Li2ZrSeO6 (R3)

This crystal was modelled from Li2ZrTeO6 (R3) by replacing Te by Se.

How was it computed?
r2SCAN: meta-GGA DFT (VASP), gave the structure
HSE06@PBE: hybrid DFT (GPAW), at the r2SCAN geometry
PBEsol: plane-wave DFT (Quantum ESPRESSO), relaxed for itself
PET-OMat-S+D3(BJ): machine-learned potential, relaxed for itself

Computing times, on virtual CPUs of a shared Intel Xeon server
Method | k-points | One run
r2SCAN (VASP) | 6×6×6 | not given
PBEsol (Quantum ESPRESSO) | 6×6×6 | 3.6 min on 2 CPUs
TPSS (VASP) | 6×6×6 | not given
HSE06@PBE (GPAW) | 3×3×3 | not given
PET-OMat-S+D3(BJ) | n/a | under 1 s on 1 CPU
One run is the wall time to compute the 10-atom cell from scratch, at fixed geometry with those k-points, plus any analysis of its bands, orbitals and charges, which differs between methods.

Where are the atoms?
The crystal is trigonal (R3). Its primitive cell in extended XYZ format, in Å:
10
Lattice="2.5249 1.4578 4.4856 -2.5249 1.4578 4.4856 0 -2.9155 4.4856" pbc="T T T"
Li 0 0 3.73
Li 0 0 10.619
O -0.886 -1.208 7.631
O 0.636 -1.287 5.551
O 0.797 1.195 5.551
O -1.433 0.093 5.551
O -0.603 1.371 7.631
O 1.489 -0.164 7.631
Zr 0 0 0.017
Se 0 0 6.669

Li has 6 O at 1.98 to 2.32 Å; Zr has 6 O at 2.04 to 2.14 Å; Se has 6 O at 1.78 to 1.82 Å.

What does the calculation predict?
Property | Method and value
Band gap (eV) | r2SCAN gives 2.77, HSE06@PBE gives 4.07, PBEsol gives 2.23
Formation energy (eV/atom) | r2SCAN gives −2.089, PBEsol gives −1.950
Volume per atom (Å³) | r2SCAN gives 9.91, PBEsol gives 9.87, PET-OMat-S+D3(BJ) gives 9.98
Bulk modulus (GPa) | PET-OMat-S+D3(BJ) gives 140
Harmonic-mean electron mass (m_e) | r2SCAN gives 0.812

In r2SCAN the gap is indirect; the valence edge is mainly O p; the conduction edge is mainly O p, Zr d and Se s.

What is known of its stability?
At 0 K, PET-OMat-S+D3(BJ) finds no imaginary vibration in a supercell of 80 atoms.